Relaxed structures: PtNi3GeSi3

A uniaxial stress strained PtNi3GeSi3 along [100]. Positive strain is tensile. Indices refer to the conventional cell of the ordered crystal (Pm). The atoms and the rest of the lattice relaxed, so that the only stress is the imposed one.

PtNi3GeSi3 (Pm), relaxed in r2SCAN (VASP):
{"group": "Pm", "cell": {"a": 5.271, "b": 3.436, "c": 5.776, "beta": 90.49}, "sites": [["Ge", "1a", 0.1636, 0, 0.4237], ["Ni", "1a", 0.0071, 0, 0.8118], ["Ni", "1a", 0.5064, 0, 0.7014], ["Ni", "1b", 0.9959, 0.5, 0.175], ["Pt", "1b", 0.5069, 0.5, 0.3065], ["Si", "1a", 0.6912, 0, 0.068], ["Si", "1b", 0.3124, 0.5, 0.9069], ["Si", "1b", 0.8165, 0.5, 0.6066]]}

PtNi3GeSi3 (Pm), -1% uniaxial strain along [100], relaxed in r2SCAN (VASP):
{"group": "Pm", "cell": {"a": 5.218, "b": 3.454, "c": 5.782, "beta": 90.53}, "sites": [["Ge", "1a", 0.1627, 0, 0.423], ["Ni", "1a", 0.0079, 0, 0.8114], ["Ni", "1a", 0.507, 0, 0.7014], ["Ni", "1b", 0.9962, 0.5, 0.1748], ["Pt", "1b", 0.5065, 0.5, 0.3061], ["Si", "1a", 0.6913, 0, 0.0688], ["Si", "1b", 0.3128, 0.5, 0.9057], ["Si", "1b", 0.8157, 0.5, 0.6087]]}

PtNi3GeSi3 (Pm), -1% uniaxial strain along [100], relaxed in PBEsol (VASP):
{"group": "Pm", "cell": {"a": 5.203, "b": 3.461, "c": 5.729, "beta": 90.57}, "sites": [["Ge", "1a", 0.1609, 0, 0.4199], ["Ni", "1a", 0.0106, 0, 0.8132], ["Ni", "1a", 0.5084, 0, 0.6987], ["Ni", "1b", 0.9943, 0.5, 0.1724], ["Pt", "1b", 0.5049, 0.5, 0.3085], ["Si", "1a", 0.691, 0, 0.0711], ["Si", "1b", 0.3142, 0.5, 0.903], ["Si", "1b", 0.8157, 0.5, 0.6133]]}

PtNi3GeSi3 (Pm), +1% uniaxial strain along [100], relaxed in r2SCAN (VASP):
{"group": "Pm", "cell": {"a": 5.324, "b": 3.416, "c": 5.774, "beta": 90.46}, "sites": [["Ge", "1a", 0.1644, 0, 0.4244], ["Ni", "1a", 0.0064, 0, 0.8121], ["Ni", "1a", 0.5058, 0, 0.7016], ["Ni", "1b", 0.9957, 0.5, 0.1751], ["Pt", "1b", 0.5075, 0.5, 0.3068], ["Si", "1a", 0.6912, 0, 0.067], ["Si", "1b", 0.312, 0.5, 0.9084], ["Si", "1b", 0.817, 0.5, 0.6047]]}

PtNi3GeSi3 (Pm), +1% uniaxial strain along [100], relaxed in PBEsol (VASP):
{"group": "Pm", "cell": {"a": 5.308, "b": 3.421, "c": 5.721, "beta": 90.48}, "sites": [["Ge", "1a", 0.1629, 0, 0.4215], ["Ni", "1a", 0.0094, 0, 0.8138], ["Ni", "1a", 0.5074, 0, 0.6988], ["Ni", "1b", 0.9937, 0.5, 0.1728], ["Pt", "1b", 0.5057, 0.5, 0.3092], ["Si", "1a", 0.6911, 0, 0.069], ["Si", "1b", 0.3133, 0.5, 0.9058], ["Si", "1b", 0.8166, 0.5, 0.6092]]}

PtNi3GeSi3 (Pm), +2% uniaxial strain along [100], relaxed in r2SCAN (VASP):
{"group": "Pm", "cell": {"a": 5.376, "b": 3.397, "c": 5.77, "beta": 90.43}, "sites": [["Ge", "1a", 0.1651, 0, 0.425], ["Ni", "1a", 0.0057, 0, 0.8124], ["Ni", "1a", 0.5051, 0, 0.7017], ["Ni", "1b", 0.9954, 0.5, 0.175], ["Pt", "1b", 0.5081, 0.5, 0.3072], ["Si", "1a", 0.6913, 0, 0.066], ["Si", "1b", 0.3117, 0.5, 0.9097], ["Si", "1b", 0.8176, 0.5, 0.6029]]}

PtNi3GeSi3 (Pm), +2% uniaxial strain along [100], relaxed in PBEsol (VASP):
{"group": "Pm", "cell": {"a": 5.36, "b": 3.398, "c": 5.721, "beta": 90.45}, "sites": [["Ge", "1a", 0.1638, 0, 0.4224], ["Ni", "1a", 0.0088, 0, 0.8141], ["Ni", "1a", 0.5069, 0, 0.699], ["Ni", "1b", 0.9933, 0.5, 0.1729], ["Pt", "1b", 0.5062, 0.5, 0.3094], ["Si", "1a", 0.6913, 0, 0.0677], ["Si", "1b", 0.3128, 0.5, 0.9074], ["Si", "1b", 0.817, 0.5, 0.6071]]}

PtNi3GeSi3 (Pm), +2% uniaxial strain along [100], other dimensions held, relaxed in r2SCAN (VASP):
{"group": "Pm", "cell": {"a": 5.376, "b": 3.436, "c": 5.775, "beta": 90.5}, "sites": [["Ge", "1a", 0.1659, 0, 0.4238], ["Ni", "1a", 0.0049, 0, 0.8116], ["Ni", "1a", 0.5049, 0, 0.7023], ["Ni", "1b", 0.9961, 0.5, 0.1752], ["Pt", "1b", 0.5085, 0.5, 0.3068], ["Si", "1a", 0.6914, 0, 0.0677], ["Si", "1b", 0.3112, 0.5, 0.9085], ["Si", "1b", 0.8171, 0.5, 0.6042]]}

PtNi3GeSi3 (Pm), +2% uniaxial strain along [100], other dimensions held, relaxed in PBEsol (VASP):
{"group": "Pm", "cell": {"a": 5.36, "b": 3.442, "c": 5.722, "beta": 90.53}, "sites": [["Ge", "1a", 0.1645, 0, 0.4208], ["Ni", "1a", 0.0081, 0, 0.8134], ["Ni", "1a", 0.5068, 0, 0.6995], ["Ni", "1b", 0.9939, 0.5, 0.1729], ["Pt", "1b", 0.5066, 0.5, 0.309], ["Si", "1a", 0.6914, 0, 0.0697], ["Si", "1b", 0.3123, 0.5, 0.9057], ["Si", "1b", 0.8164, 0.5, 0.6089]]}
